Relaxed structures: YGaAl6N8

In YGaAl6N8, every Y atom was replaced by Sc or In. Each began in the structure of YGaAl6N8, and the atoms and the lattice relaxed within its symmetry.

YGaAl6N8 (C2/m), unstable to distortion according to a learned potential, relaxed in SCAN (VASP):
{"group": "C2/m", "cell": {"a": 9.278, "b": 4.324, "c": 8.312, "beta": 116.47}, "sites": [["Al", "4i", 0.0011, 0.5, 0.2595], ["Al", "4i", 0.245, 0.5, 0.6171], ["Al", "4i", 0.2492, 0, 0.8669], ["Ga", "2c", 0, 0, 0.5], ["N", "2b", 0, 0.5, 0], ["N", "2d", 0, 0.5, 0.5], ["N", "4i", 0.0008, 0, 0.2681], ["N", "4i", 0.2299, 0.5, 0.8625], ["N", "4i", 0.2391, 0.5, 0.3712], ["Y", "2a", 0, 0, 0]]}

ScGaAl6N8 (C2/m), relaxed in SCAN (VASP):
{"group": "C2/m", "cell": {"a": 9.192, "b": 4.17, "c": 8.219, "beta": 116.53}, "sites": [["Al", "4i", 0.0001, 0.5, 0.2538], ["Al", "4i", 0.2479, 0.5, 0.6215], ["Al", "4i", 0.2496, 0, 0.872], ["Ga", "2c", 0, 0, 0.5], ["N", "2b", 0, 0.5, 0], ["N", "2d", 0, 0.5, 0.5], ["N", "4i", 0.0002, 0, 0.2584], ["N", "4i", 0.2381, 0.5, 0.8681], ["N", "4i", 0.2419, 0.5, 0.3716], ["Sc", "2a", 0, 0, 0]]}

InGaAl6N8 (C2/m), relaxed in SCAN (VASP):
{"group": "C2/m", "cell": {"a": 9.267, "b": 4.176, "c": 8.301, "beta": 116.56}, "sites": [["Al", "4i", 0.001, 0.5, 0.2571], ["Al", "4i", 0.2475, 0.5, 0.6205], ["Al", "4i", 0.2478, 0, 0.8701], ["Ga", "2c", 0, 0, 0.5], ["In", "2a", 0, 0, 0], ["N", "2b", 0, 0.5, 0], ["N", "2d", 0, 0.5, 0.5], ["N", "4i", 0.0016, 0, 0.2633], ["N", "4i", 0.2339, 0.5, 0.8663], ["N", "4i", 0.2412, 0.5, 0.3709]]}
